YCuIn5 (P4/mmm)

The starting structure is a calculated one from the Alexandria database (agm002209071).

r2SCAN: meta-GGA DFT, gave the structure
HSE06: hybrid DFT, relaxed for itself
PBEsol: plane-wave DFT, relaxed for itself

Computing times, on virtual CPUs of a shared AMD EPYC server
Method | k-points | One run
r2SCAN | 8×8×5 | 50 s on 1 CPU
PBEsol | 8×8×5 | 33 s on 1 CPU
r2SCAN+SOC | 8×8×5 | 59 s on 2 CPUs
HSE06 | 7×7×4 | 56 s on 4 CPUs
One run is the wall time to compute the 7-atom cell from scratch, at fixed geometry with those k-points, plus any analysis of its bands, orbitals and charges, which differs between methods.

The resistivity is only the part that phonons cause in a perfect, ordered crystal, by the Boltzmann equation with harmonic phonons and no thermal expansion. In tests, half of 74 compounds measured 1.1 to 2 times r2SCAN's value, or 1.2 to 2.1 times PBEsol's, in part from their defects. A quarter measured more, carbides often several times as much, and a few about a third less than was computed. The mean over directions is the inverse of the mean conductivity, and is near a polycrystal's value. HSE06 tends to make a metal's bands too wide and its moments too large, so a GGA is often nearer to measurement. The density of states is a broadened average over interpolated bands, and can be 20% or more from the value at the Fermi level itself.

Property | r2SCAN | HSE06 | PBEsol
Formation energy (eV/atom) | −0.301 | −0.292 | −0.257
Volume per atom (Å³) | 23.15 | 23.36 | 22.47
Resistivity from phonons at 300 K (mean over directions), in μΩ cm | 16.1 | n/a | 16.5
Bulk modulus (GPa) | n/a | n/a | 66
Density of states at E_F (states/eV per atom) | 0.38 | 0.33 | 0.42

It has no band gap in r2SCAN. It has none in HSE06 either.

At 0 K, r2SCAN finds no imaginary vibration in a supercell of 126 atoms, though the machine-learned potential PET-OMAD-S finds it unstable, with imaginary vibration in a supercell of 56 atoms (down to 72i cm⁻¹).

data_YCuIn5
_symmetry_space_group_name_H-M 'P4/mmm'
_symmetry_Int_Tables_number 123
_cell_length_a 4.676
_cell_length_b 4.676
_cell_length_c 7.411
_cell_angle_alpha 90
_cell_angle_beta 90
_cell_angle_gamma 90
loop_
_atom_site_label
_atom_site_fract_x
_atom_site_fract_y
_atom_site_fract_z
Cu1 0 0 0.5
Y1 0 0 0
In1 0.5 0.5 0
In2 0 0.5 0.3005